Relaxed structures: Sb2SeTe2

In Sb2SeTe2, one Te atom in 12 (6-fold site) was replaced by Cl, I or Bi. All runs used one cell of 30 atoms, in which the atoms and the lattice relaxed.

Sb2SeTe2 (C2/m), relaxed in PBE+D3(BJ) (VASP):
{"group": "C2/m", "cell": {"a": 7.254, "b": 4.191, "c": 19.652, "beta": 97.17}, "sites": [["Sb", "4i", 0.0443, 0, 0.1354], ["Sb", "4i", 0.053, 0.5, 0.6592], ["Se", "4i", 0.1477, 0.5, 0.9393], ["Te", "4i", 0.1446, 0, 0.4314], ["Te", "4i", 0.2458, 0.5, 0.2382]]}

Cl substituting for Te (6-fold site) in Sb2SeTe2 (C2/m), 1 in 12, relaxed in PBE+D3(BJ) (VASP):
30
Lattice="-6.3283 3.6823 -0.0091 -0.0248 7.3216 0.0091 -2.1428 -1.2372 -19.1857" pbc="T T T"
Se -6.375 8.546 -18.055
Se -2.141 1.211 -18.023
Se -4.257 4.876 -18.023
Sb -4.248 2.438 -16.598
Sb -6.367 6.106 -16.597
Sb -2.156 6.09 -16.588
Te -6.359 3.668 -14.61
Te -2.147 3.651 -14.6
Te -4.263 7.317 -14.601
Sb -6.372 8.548 -12.652
Sb -2.133 1.212 -12.635
Sb -4.253 4.883 -12.635
Te -4.246 2.439 -10.872
Te -6.364 6.108 -10.894
Te -2.152 6.092 -10.885
Te -6.394 3.705 -8.28
Te -2.088 3.685 -8.269
Te -4.249 7.267 -8.271
Sb -2.111 1.208 -6.542
Sb -4.245 4.904 -6.542
Sb -6.376 8.545 -6.549
Cl -4.232 2.448 -4.562
Te -6.352 6.119 -4.59
Te -2.137 6.097 -4.581
Sb -6.371 3.696 -2.604
Sb -2.097 3.68 -2.593
Sb -4.245 7.292 -2.595
Se -2.038 1.173 -1.179
Se -4.239 4.985 -1.179
Se -6.433 8.512 -1.185

I substituting for Te (6-fold site) in Sb2SeTe2 (C2/m), 1 in 12, relaxed in PBE+D3(BJ) (VASP):
30
Lattice="-6.3502 3.7199 -0.0134 -0.0464 7.3593 0.0134 -2.1625 -1.2485 -19.262" pbc="T T T"
Se -2.17 1.212 -18.07
Se -4.3 4.901 -18.07
Se -6.432 8.596 -18.079
Sb -4.289 2.448 -16.649
Sb -6.427 6.136 -16.642
Sb -2.21 6.111 -16.629
Te -6.398 3.694 -14.667
Te -2.181 3.665 -14.653
Te -4.31 7.358 -14.653
Sb -2.148 1.216 -12.704
Sb -4.285 4.918 -12.704
Sb -6.423 8.602 -12.708
Te -4.275 2.456 -10.964
Te -6.407 6.149 -10.957
Te -2.189 6.122 -10.944
Te -6.361 3.709 -8.384
Te -2.161 3.676 -8.371
Te -4.279 7.382 -8.37
Sb -2.069 1.178 -6.652
Sb -4.279 5.005 -6.652
Sb -6.484 8.567 -6.655
I -4.247 2.472 -4.596
Te -2.158 6.134 -4.588
Te -6.381 6.17 -4.601
Sb -2.039 3.747 -2.528
Sb -6.445 3.777 -2.545
Sb -4.263 7.275 -2.532
Se -2.109 1.218 -1.121
Se -4.264 4.951 -1.121
Se -6.403 8.613 -1.123

Bi substituting for Te (6-fold site) in Sb2SeTe2 (C2/m), 1 in 12, relaxed in PBE+D3(BJ) (VASP):
30
Lattice="-6.2725 3.6793 0.0041 -0.0501 7.2717 -0.0041 -2.0555 -1.1868 -19.4536" pbc="T T T"
Se -2.1 1.22 -18.315
Se -4.209 4.872 -18.315
Se -6.315 8.522 -18.329
Sb -4.186 2.45 -16.849
Sb -6.288 6.102 -16.839
Sb -2.125 6.076 -16.843
Te -6.264 3.687 -14.836
Te -2.088 3.662 -14.832
Te -4.204 7.305 -14.84
Sb -2.071 1.24 -12.818
Sb -4.176 4.887 -12.818
Sb -6.284 8.54 -12.82
Te -6.258 6.123 -11.053
Te -2.091 6.091 -11.057
Te -4.133 2.481 -11.027
Te -6.275 3.645 -8.417
Te -2.141 3.631 -8.41
Te -4.246 7.315 -8.421
Sb -2.1 1.218 -6.632
Sb -4.21 4.873 -6.632
Sb -6.28 8.542 -6.604
Bi -4.163 2.464 -4.638
Te -6.296 6.101 -4.623
Te -2.13 6.07 -4.627
Sb -6.194 3.674 -2.632
Sb -2.105 3.652 -2.569
Sb -4.18 7.371 -2.636
Se -2.112 1.258 -1.127
Se -4.181 4.843 -1.127
Se -6.268 8.549 -1.116
